Computed properties of Co2PtNiSi2 (P4mm)

This crystal was modelled from Co2PtPdSi2 (P4mm) by replacing Pd by Ni.

We optimised the atoms and lattice with plane-wave r2SCAN in our DFT code, keeping the symmetry. For comparison we relaxed it with the hybrid HSE06 (our DFT code) and PBEsol (our DFT code).

Computing times, on virtual CPUs of a shared AMD EPYC server
Method | k-points | One run
r2SCAN (our DFT code) | 11×11×7 | 56 s on 1 CPU
PBEsol (our DFT code) | 11×11×7 | 34 s on 1 CPU
r2SCAN (our DFT code, second run) | 11×11×7 | 39 s on 1 CPU
HSEsol (our DFT code) | 9×9×6 | 66 s on 4 CPUs
HSE06 (our DFT code) | 9×9×6 | 66 s on 4 CPUs
RPA@r2SCAN (VASP) | n/a | not given
PBEsol+DMFT (w2dynamics) | 14×14×8 | not given
One run is the wall time to compute the 6-atom cell from scratch, at fixed geometry with those k-points, plus any analysis of its bands, orbitals and charges, which differs between methods. The RPA's time for a cell covers about twenty starts of its program, on the primitive cell and several k-meshes, which count as one run. DMFT's k-points and times are for primitive cells, which can have fewer atoms, and one run covers its bands and all the iterations of its loop.

The properties listed below are for a state with no moment on Co or Ni. HSE06 tends to make a metal's bands too wide and its moments too large, so a GGA is often nearer to measurement. The density of states is a broadened average over interpolated bands, and can be 20% or more from the value at the Fermi level itself. A review of the runs doubts the formation energy, density of states and volume per atom from HSE06 (our DFT code) and HSEsol (our DFT code), as a missing or small moment may come from starting with too little spin, or none.

The crystal is tetragonal (P4mm). Its primitive cell in POSCAR format:
Co2PtNiSi2
1.0
2.473 0 2.473
2.473 0 -2.473
0 5.8703 0
Si Co Ni Pt
2 2 1 1
Direct
0 0 0.757
0.5 0.5 0.2399
0.5 0 0.0042
0 0.5 0.0042
0 0 0.3644
0.5 0.5 0.6337

Property | Method and value
Formation energy (eV/atom) | r2SCAN gives −0.370, HSE06 gives −0.304, PBEsol gives −0.513
Volume per atom (Å³) | r2SCAN gives 11.97, HSE06 gives 11.83, PBEsol gives 11.86
Bulk modulus (GPa) | PBEsol gives 227
Density of states at E_F (states/eV per atom) | r2SCAN gives 0.82, HSE06 gives 0.38, PBEsol gives 0.88
Shear modulus (GPa) | PBEsol gives 59
Debye temperature from elasticity (K) | PBEsol gives 359

It has no band gap in r2SCAN, and the states at the Fermi level are mainly Co d. It has none in HSEsol or HSE06 either. VdW-DF2 in the program VASP disagrees on the volume per atom, giving 13.24 Å³. Dynamical mean-field theory (PBEsol+DMFT in w2dynamics; U = 7.3 eV and J = 0.88 eV on Co d; U = 8.5 eV and J = 0.93 eV on Ni d) describes the paramagnet at 600 K. Such results depend on U and J. The paramagnet is a Fermi liquid. It has a mass enhancement of 1.4 and no large unscreened d moment.

At 0 K, r2SCAN finds no imaginary vibration at the zone centre. The RPA's numerical error is about 5 meV per atom in a crystal with a clear gap and 15 in one without, or at times three times that, so it doesn't resolve smaller differences. Its formation energies count from magnetic elements whose own energies can be 0.1 to 0.2 eV per atom off. In RPA@r2SCAN (VASP), at the r2SCAN geometry, this crystal's formation energy from the elements is −0.325 eV/atom.